Relaxed structures: NaLiSb2F12

In NaLiSb2F12, every Sb atom was replaced by P or Bi. Each began in the structure of NaLiSb2F12, and the atoms and the lattice relaxed within its symmetry.

NaLiP2F12 (R-3m), held on the lattice of NaLiSb2F12, relaxed in PBE (VASP):
{"group": "R-3m", "cell": {"a": 5.752, "c": 28.966}, "sites": [["F", "18h", 0.0632, 0.5316, 0.3782], ["F", "18h", 0.064, 0.532, 0.8895], ["Li", "3a", 0, 0, 0], ["Na", "3b", 0, 0, 0.5], ["P", "6c", 0, 0, 0.2557]]}
